Crystal record: GeWS2Se2 (P-3m1)

GeWS2Se2 was modelled from SnMoS2Se2 (P-3m1; itself made from SnSe2 by substitution) by replacing Mo by W, then replacing Sn by Pb, then replacing Pb by Ge.

How was it computed?
The geometry is from r2SCAN+rVV10 (VASP, 500 eV cutoff) under symmetry constraints. Single-point runs followed with RPA@r2SCAN (VASP). Values from LDA (GPAW) follow a separate relaxation.

Computing times, on virtual CPUs of a shared AMD EPYC server
Method | k-points | One run
r2SCAN+rVV10 (VASP) | 13×13×4 | not given
LDA (GPAW) | 13×13×4 | 2.1 min on 2 CPUs
r2SCAN (VASP) | 13×13×4 | not given
TM (VASP) | 13×13×4 | not given
HSE06 (VASP) | 8×8×2 | not given
RPA@r2SCAN (VASP) | n/a | not given
One run is the wall time to compute the 6-atom cell from scratch, at fixed geometry with those k-points, plus any analysis of its bands, orbitals and charges, which differs between methods. The RPA's time for a cell covers about twenty starts of its program, on the primitive cell and several k-meshes, which count as one run.

A machine-learned potential finds that this structure, once disturbed, distorts and gains at least 79 meV per atom. The formation energy's elemental references include the S8 molecule. The RPA's numerical error is about 5 meV per atom in a crystal with a clear gap and 15 in one without, or at times three times that, so it doesn't resolve smaller differences. The density of states is a broadened average over interpolated bands, and can be 20% or more from the value at the Fermi level itself.

Where are the atoms?
The crystal is trigonal, P-3m1 (No. 164), with a = 3.383 Å, c = 12.222 Å. Its sites are S 2d (1/3, 2/3, 0.1138); Se 2d (2/3, 1/3, 0.3655); W 1b (0, 0, 1/2); Ge 1a (0, 0, 0).

What does the calculation predict?
Formation energy (eV/atom): r2SCAN+rVV10 gives −0.344, RPA@r2SCAN gives −0.353, LDA gives −0.366
Volume per atom (Å³): r2SCAN+rVV10 gives 20.19, LDA gives 18.82
Density of states at E_F (states/eV per atom): r2SCAN+rVV10 gives 0.21, LDA gives 0.20

It has no band gap in r2SCAN+rVV10, and the states at the Fermi level are mainly W d and Se p.